Relaxed structures: MgZnO2

The amount of Al in MgZnO2 was varied, by putting it in place of one Zn atom (site 1 of 3) in cells of 36 and 24 atoms. In each cell the atoms and the lattice relaxed.

MgZnO2 (P3m1), relaxed in LDA (SIESTA):
{"group": "P3m1", "cell": {"a": 3.25, "c": 15.168}, "sites": [["Mg", "1a", 0, 0, 0.1642], ["Mg", "1a", 0, 0, 0.4967], ["Mg", "1c", "2/3", "1/3", 0.6644], ["O", "1a", 0, 0, 0.2947], ["O", "1a", 0, 0, 0.6269], ["O", "1a", 0, 0, 0.9627], ["O", "1c", "2/3", "1/3", 0.1292], ["O", "1c", "2/3", "1/3", 0.4622], ["O", "1c", "2/3", "1/3", 0.7948], ["Zn", "1a", 0, 0, 0.8327], ["Zn", "1c", "2/3", "1/3", 0.3327], ["Zn", "1c", "2/3", "1/3", 0.9996]]}

Al substituting for Zn (site 1 of 3) in MgZnO2 (P3m1), 11.1% Al, relaxed in r2SCAN (VASP):
{"group": "P31m", "cell": {"a": 5.647, "c": 15.426}, "sites": [["Al", "1a", 0, 0, 0.0018], ["Mg", "1a", 0, 0, 0.6628], ["Mg", "2b", "1/3", "2/3", 0.6652], ["Mg", "3c", 0, 0.6652, 0.4984], ["Mg", "3c", 0, 0.6655, 0.165], ["O", "1a", 0, 0, 0.1183], ["O", "1a", 0, 0, 0.4642], ["O", "1a", 0, 0, 0.7914], ["O", "2b", "1/3", "2/3", 0.1283], ["O", "2b", "1/3", "2/3", 0.4618], ["O", "2b", "1/3", "2/3", 0.7949], ["O", "3c", 0, 0.6652, 0.6266], ["O", "3c", 0, 0.6695, 0.2922], ["O", "3c", 0, 0.6977, 0.9664], ["Zn", "1a", 0, 0, 0.336], ["Zn", "2b", "1/3", "2/3", 0.3331], ["Zn", "2b", "1/3", "2/3", 0.9993], ["Zn", "3c", 0, 0.6693, 0.832]]}

Al substituting for Zn (site 1 of 3) in MgZnO2 (P3m1), 11.1% Al, relaxed in PBEsol (VASP):
{"group": "P31m", "cell": {"a": 5.653, "c": 15.433}, "sites": [["Al", "1a", 0, 0, 0.0011], ["Mg", "1a", 0, 0, 0.6631], ["Mg", "2b", "1/3", "2/3", 0.6653], ["Mg", "3c", 0, 0.3343, 0.165], ["Mg", "3c", 0, 0.3347, 0.498], ["O", "1a", 0, 0, 0.118], ["O", "1a", 0, 0, 0.4637], ["O", "1a", 0, 0, 0.7923], ["O", "2b", "1/3", "2/3", 0.1281], ["O", "2b", "1/3", "2/3", 0.4616], ["O", "2b", "1/3", "2/3", 0.7956], ["O", "3c", 0, 0.3044, 0.966], ["O", "3c", 0, 0.3307, 0.2925], ["O", "3c", 0, 0.3347, 0.6266], ["Zn", "1a", 0, 0, 0.3359], ["Zn", "2b", "1/3", "2/3", 0.3332], ["Zn", "2b", "1/3", "2/3", 0.9997], ["Zn", "3c", 0, 0.3312, 0.8322]]}

Al substituting for Zn (site 1 of 3) in MgZnO2 (P3m1), 11.1% Al, relaxed in LDA (SIESTA):
{"group": "P31m", "cell": {"a": 5.625, "c": 15.191}, "sites": [["Al", "1a", 0, 0, 0.9999], ["Mg", "1a", 0, 0, 0.3367], ["Mg", "2b", "1/3", "2/3", 0.334], ["Mg", "3c", 0, 0.3341, 0.836], ["Mg", "3c", 0, 0.335, 0.5026], ["O", "1a", 0, 0, 0.2062], ["O", "1a", 0, 0, 0.536], ["O", "1a", 0, 0, 0.882], ["O", "2b", "1/3", "2/3", 0.2024], ["O", "2b", "1/3", "2/3", 0.5387], ["O", "2b", "1/3", "2/3", 0.8725], ["O", "3c", 0, 0.3062, 0.0338], ["O", "3c", 0, 0.3305, 0.7069], ["O", "3c", 0, 0.3349, 0.3724], ["Zn", "1a", 0, 0, 0.6647], ["Zn", "2b", "1/3", "2/3", 0.0015], ["Zn", "2b", "1/3", "2/3", 0.6679], ["Zn", "3c", 0, 0.331, 0.1678]]}

Al substituting for Zn (site 1 of 3) in MgZnO2 (P3m1), 16.7% Al, relaxed in r2SCAN (VASP):
24
Lattice="3.2377 0 0 -1.6189 2.804 0 0 0 31.801" pbc="T T T"
O 0 0 0.134
Al 1.619 0.935 0.343
O 1.619 0.935 2.154
Mg 0 0 2.849
O 0 0 4.78
Zn 1.619 0.935 5.501
O 1.619 0.935 7.461
Mg 0 0 8.063
O 0 0 10.023
Mg 1.619 0.935 10.655
O 1.619 0.935 12.621
Zn 0 0 13.282
O 0 0 15.262
Zn 1.619 0.935 15.89
O 1.619 0.935 17.876
Mg 0 0 18.446
O 0 0 20.427
Zn 1.619 0.935 21.061
O 1.619 0.935 23.049
Mg 0 0 23.6
O 0 0 25.581
Mg 1.619 0.935 26.167
O 1.619 0.935 28.169
Zn 0 0 28.805

Al substituting for Zn (site 1 of 3) in MgZnO2 (P3m1), 16.7% Al, relaxed in PBEsol (VASP):
24
Lattice="3.2532 0 0 -1.6266 2.8173 0 0 0 31.3448" pbc="T T T"
Al 1.627 0.939 0.166
O 1.627 0.939 1.984
Mg 0 0 2.681
O 0 0 4.621
Zn 1.627 0.939 5.321
O 1.627 0.939 7.282
Mg 0 0 7.873
O 0 0 9.844
Mg 1.627 0.939 10.467
O 1.627 0.939 12.445
Zn 0 0 13.083
O 0 0 15.067
Zn 1.627 0.939 15.678
O 1.627 0.939 17.664
Mg 0 0 18.222
O 0 0 20.214
Zn 1.627 0.939 20.827
O 1.627 0.939 22.816
Mg 0 0 23.355
O 0 0 25.346
Mg 1.627 0.939 25.921
O 1.627 0.939 27.94
Zn 0 0 28.544
O 0 0 31.274

Al substituting for Zn (site 1 of 3) in MgZnO2 (P3m1), 16.7% Al, relaxed in LDA (SIESTA):
24
Lattice="3.2484 0 0 -1.6242 2.8132 0 0 0 30.4591" pbc="T T T"
O 1.624 0.938 1.793
Mg 0 0 2.484
O 0 0 4.415
Zn 1.624 0.938 5.078
O 1.624 0.938 7.024
Mg 0 0 7.589
O 0 0 9.555
Mg 1.624 0.938 10.153
O 1.624 0.938 12.124
Zn 0 0 12.715
O 0 0 14.685
Zn 1.624 0.938 15.246
O 1.624 0.938 17.216
Mg 0 0 17.741
O 0 0 19.725
Zn 1.624 0.938 20.286
O 1.624 0.938 22.261
Mg 0 0 22.761
O 0 0 24.748
Mg 1.624 0.938 25.288
O 1.624 0.938 27.297
Zn 0 0 27.853
O 0 0 30.194
Al 1.624 0.938 30.445
